Relaxed structures: In2GaAs3

Biaxial strain was applied to In2GaAs3 in the (0001) plane. Positive strain is tensile. Indices refer to the conventional cell of the ordered crystal (P3m1). On the cubic axes of the simpler crystal in which Ga and In aren't told apart, (0001) is of the type {111}. The atoms and the rest of the lattice relaxed, so that the only stress is the imposed one.

In2GaAs3 (P3m1), +1.5% biaxial strain in the (0001) plane, relaxed in PBEsol:
{"group": "P3m1", "cell": {"a": 4.268, "c": 10.232}, "sites": [["As", "1a", 0, 0, 0.6776], ["As", "1b", "1/3", "2/3", 0.9869], ["As", "1c", "2/3", "1/3", 0.3331], ["Ga", "1a", 0, 0, 0.9173], ["In", "1b", "1/3", "2/3", 0.245], ["In", "1c", "2/3", "1/3", 0.59]]}

In2GaAs3 (P3m1), +3% biaxial strain in the (0001) plane, relaxed in PBEsol:
{"group": "P3m1", "cell": {"a": 4.331, "c": 10.149}, "sites": [["As", "1a", 0, 0, 0.6761], ["As", "1b", "1/3", "2/3", 0.9862], ["As", "1c", "2/3", "1/3", 0.3319], ["Ga", "1a", 0, 0, 0.918], ["In", "1b", "1/3", "2/3", 0.2465], ["In", "1c", "2/3", "1/3", 0.5913]]}

In2GaAs3 (P3m1), +4.5% biaxial strain in the (0001) plane, relaxed in PBEsol:
{"group": "P3m1", "cell": {"a": 4.394, "c": 10.072}, "sites": [["As", "1a", 0, 0, 0.6747], ["As", "1b", "1/3", "2/3", 0.9855], ["As", "1c", "2/3", "1/3", 0.3307], ["Ga", "1a", 0, 0, 0.9187], ["In", "1b", "1/3", "2/3", 0.248], ["In", "1c", "2/3", "1/3", 0.5924]]}

In2GaAs3 (P3m1), +4.5% biaxial strain in the (0001) plane, other dimensions held, relaxed in PBEsol:
{"group": "P3m1", "cell": {"a": 4.394, "c": 10.327}, "sites": [["As", "1a", 0, 0, 0.676], ["As", "1b", "1/3", "2/3", 0.9872], ["As", "1c", "2/3", "1/3", 0.3323], ["Ga", "1a", 0, 0, 0.917], ["In", "1b", "1/3", "2/3", 0.2467], ["In", "1c", "2/3", "1/3", 0.5909]]}
